Orthorhombic TiCrH from first principles

The starting structure is that of V2H (C2/m), with V replaced by equal parts of Ti and Cr in one ordered arrangement.

Structure relaxed by PBE in the program VASP. Relaxed separately: the machine-learned potential PET-OMat-S.

Computing times, on virtual CPUs of a shared server
Method | k-points | One run
PBE (VASP) | 14×14×9 | 62 s on 1 CPU
PET-OMat-S | n/a | under 1 s on 1 CPU
One run is the wall time to compute the 3-atom cell from scratch, at fixed geometry with those k-points, plus any analysis of its bands, orbitals and charges, which differs between methods.

The density of states is a broadened average over interpolated bands, and can be 20% or more from the value at the Fermi level itself. The properties listed below are for a state with no moment on Cr. The Fermi velocity is from interpolated bands, which at times puts it 10 to 20% too low.

Formation energy (eV/atom): PBE gives −0.051, PET-OMat-S gives −0.070
Volume per atom (Å³): PBE gives 10.11, PET-OMat-S gives 10.05
Bulk modulus (GPa): PBE gives 166, PET-OMat-S gives 169
Density of states at E_F (states/eV per atom): PBE gives 0.81
Shear modulus (GPa): PBE gives 69, PET-OMat-S gives 73
Debye temperature from elasticity (K): PBE gives 543, PET-OMat-S gives 559
Highest phonon at Γ (cm⁻¹): PBE gives 1728, PET-OMat-S gives 1711
Mean Fermi velocity (10⁵ m/s): PBE gives 3.3

It has no band gap in PBE, and the states at the Fermi level are mainly Cr d and Ti d.

At 0 K, PBE finds no imaginary vibration at the zone centre.

The crystal is orthorhombic, Amm2 (No. 38), with a = 4.051 Å, b = 3.212 Å, c = 4.661 Å. Its sites are H 2a (0, 0, 0.082); Ti 2b (1/2, 0, 0.207); Cr 2a (0, 0, 0.711).